Cubic LiPb2ReO6 from first principles

LiPb2ReO6 was built from LiBa2ReO6 (Fm-3m) by replacing Ba by Pb.

Method
PBEsol: plane-wave DFT (ABINIT), gave the structure
G0W0@PBE: many-body GW (VASP), at the PBEsol geometry
MACE-MPA-0: machine-learned potential, relaxed for itself
rSCAN: meta-GGA DFT (VASP), relaxed for itself

Computing times, on virtual CPUs of a shared server
Method | k-points | One run
PBEsol (ABINIT) | 5×5×5 | 2.2 min on 8 CPUs
rSCAN (VASP) | 5×5×5 | not given
HSE06@PBE (GPAW) | 3×3×3 | not given
G0W0@PBE (VASP) | 3×3×3 | not given
MACE-MPA-0 | n/a | under 1 s on 1 CPU
One run is the wall time to compute the 10-atom cell from scratch, at fixed geometry with those k-points, plus any analysis of its bands, orbitals and charges, which differs between methods.

A machine-learned potential finds that this structure, once disturbed, distorts and gains at least 28 meV per atom. The G0W0@PBE k-mesh misses a band edge, which was reached by a step of 0.23 eV along the PBEsol bands. Spin-orbit coupling is left out of the properties listed below, though the crystal holds Pb and Re.

Structure
Cubic, Fm-3m (No. 225), with a = 7.879 Å
Li 4a (0, 0, 0)
O 24e (0, 0, 0.262)
Pb 8c (1/4, 1/4, 1/4)
Re 4b (0, 0, 1/2)

Li has 6 O at 2.06 Å; Re has 6 O at 1.88 Å.

Stability
At 0 K, PBEsol in the program Quantum ESPRESSO finds it unstable, with imaginary vibration at the zone centre (down to 148i cm⁻¹).

Properties
Property | Method and value
Band gap (eV) | PBEsol gives 1.26, G0W0@PBE gives 1.96, rSCAN gives 1.41
Formation energy (eV/atom) | PBEsol gives −1.555, MACE-MPA-0 gives −1.604, rSCAN gives −1.642
Volume per atom (Å³) | PBEsol gives 12.23, MACE-MPA-0 gives 12.89, rSCAN gives 12.41
Bulk modulus (GPa) | MACE-MPA-0 gives 79
Harmonic-mean electron mass (m_e) | rSCAN gives 0.728
Harmonic-mean hole mass (m_e) | rSCAN gives 0.48
Shear modulus (GPa) | MACE-MPA-0 gives 25

In PBEsol the gap is indirect. The hybrid HSE06@PBE in the program GPAW disagrees on the band gap, giving 2.81 eV.